Crystal record: Ca2Ir4ZnGa3 (P-4m2)

The starting structure is a calculated one from the Alexandria database (agm004532433).

How was it computed?
The geometry is from r2SCAN (our DFT code, 500 eV cutoff) under symmetry constraints. Values from PBEsol (our DFT code), the machine-learned potential MACE-MPA-0 and the hybrid HISS (our DFT code) follow a separate relaxation.

Computing times, on virtual CPUs of a shared AMD EPYC server
Method | k-points | One run
r2SCAN (our DFT code) | 8×8×3 | 73 s on 1 CPU
r2SCAN (VASP) | 8×8×3 | not given
PBEsol (our DFT code) | 8×8×3 | 47 s on 1 CPU
rSCAN (VASP) | 8×8×3 | not given
r2SCAN-L (VASP) | 8×8×3 | not given
HISS (our DFT code) | 8×8×3 | 59 s on 6 CPUs
HSE06 (our DFT code) | 8×8×3 | 70 s on 6 CPUs
MACE-MPA-0 | n/a | under 1 s on 1 CPU
One run is the wall time to compute the 10-atom cell from scratch, at fixed geometry with those k-points, plus any analysis of its bands, orbitals and charges, which differs between methods.

HISS tends to make a metal's bands too wide and its moments too large, so a GGA is often nearer to measurement. HISS is a doubly range-separated hybrid on PBE, with exact exchange only at middle range. The density of states is a broadened average over interpolated bands, and can be 20% or more from the value at the Fermi level itself.

What does the calculation predict?
Formation energy (eV/atom): r2SCAN gives −0.584, PBEsol gives −0.470, MACE-MPA-0 gives −0.516
Bulk modulus (GPa): PBEsol gives 131, MACE-MPA-0 gives 106, HISS gives 127
Density of states within 0.4 eV of E_F (states/eV per atom): r2SCAN gives 0.36, PBEsol gives 0.39, HISS gives 0.26
Shear modulus (GPa): MACE-MPA-0 gives 30

What is known of its stability?
At 0 K, PBEsol finds no imaginary vibration at the zone centre.

Where are the atoms?
data_Ca2Ir4ZnGa3
_symmetry_space_group_name_H-M 'P-4m2'
_symmetry_Int_Tables_number 115
_cell_length_a 4.18
_cell_length_b 4.18
_cell_length_c 10.31
_cell_angle_alpha 90
_cell_angle_beta 90
_cell_angle_gamma 90
loop_
_atom_site_label
_atom_site_fract_x
_atom_site_fract_y
_atom_site_fract_z
Ca1 0 0.5 0.2443
Zn1 0.5 0.5 0.5
Ga1 0 0 0.5
Ga2 0.5 0 0.13
Ir1 0 0 0
Ir2 0.5 0.5 0
Ir3 0.5 0 0.3674